Crystal record: Sc3Ti5P8 (R-3m)

This crystal was derived from Sc3Ti5N8 (R-3m) by replacing N by P.

Method
Structure relaxed by r2SCAN in the program VASP. Relaxed separately: PBEsol (GPAW), the machine-learned potential PET-OMat-S and SOGGA (VASP).

Computing times, on virtual CPUs of a shared Intel Xeon server
Method | k-points | One run
r2SCAN (VASP) | 6×6×6 | not given
r2SCAN (GPAW) | 6×6×6 | 21 min on 8 CPUs
PBEsol (GPAW) | 6×6×6 | 8.4 min on 8 CPUs
SOGGA (VASP) | 6×6×6 | not given
PET-OMat-S | n/a | under 1 s on 1 CPU
PBEsol+DMFT (w2dynamics) | 6×6×6 | not given
One run is the wall time to compute the 16-atom cell from scratch, at fixed geometry with those k-points, plus any analysis of its bands, orbitals and charges, which differs between methods. DMFT's k-points and times are for primitive cells, which can have fewer atoms, and one run covers its bands and all the iterations of its loop.

The formation energy's elemental references include orthorhombic P. SOGGA is a GGA for solids, which keeps the gradient expansion to second order. The density of states is a broadened average over interpolated bands, and can be 20% or more from the value at the Fermi level itself.

Structure
The crystal is trigonal (R-3m). Its primitive cell in fractional coordinates:
a, b, c = 7.228, 7.228, 7.228 Å; α, β, γ = 59.76°, 59.76°, 59.76°
P 0.2549 0.2549 0.2549
P 0.7451 0.7451 0.7451
P 0.75 0.2597 0.75
P 0.25 0.7403 0.25
P 0.75 0.75 0.2597
P 0.25 0.25 0.7403
P 0.2597 0.75 0.75
P 0.7403 0.25 0.25
Sc 0 0 0.5
Sc 0.5 0 0
Sc 0 0.5 0
Ti 0 0 0
Ti 0.5 0.5 0.5
Ti 0.5 0.5 0
Ti 0 0.5 0.5
Ti 0.5 0 0.5

Properties
Method | Formation energy (eV/atom) | Volume per atom (Å³) | Bulk modulus (GPa) | Density of states within 0.4 eV of E_F (states/eV per atom)
r2SCAN | −1.385 | 16.60 | n/a | 0.51
PBEsol | −1.320 | 16.06 | n/a | 0.50
PET-OMat-S | −1.255 | 16.60 | 117 | n/a
SOGGA | n/a | 15.86 | n/a | 0.49

It has no band gap in r2SCAN, and the states at the Fermi level are mainly Ti d. Dynamical mean-field theory (PBEsol+DMFT in w2dynamics; U = 4.6 eV and J = 0.57 eV on Ti d; a static U of 2 eV on P p) describes the paramagnet at 600 K. Such results depend on U and J, and some true Mott insulators stay metals. The paramagnet is a Fermi liquid. It has a mass enhancement of 1.2 and no large unscreened d moment.

Stability
At 0 K, PET-OMat-S finds no imaginary vibration at the zone centre.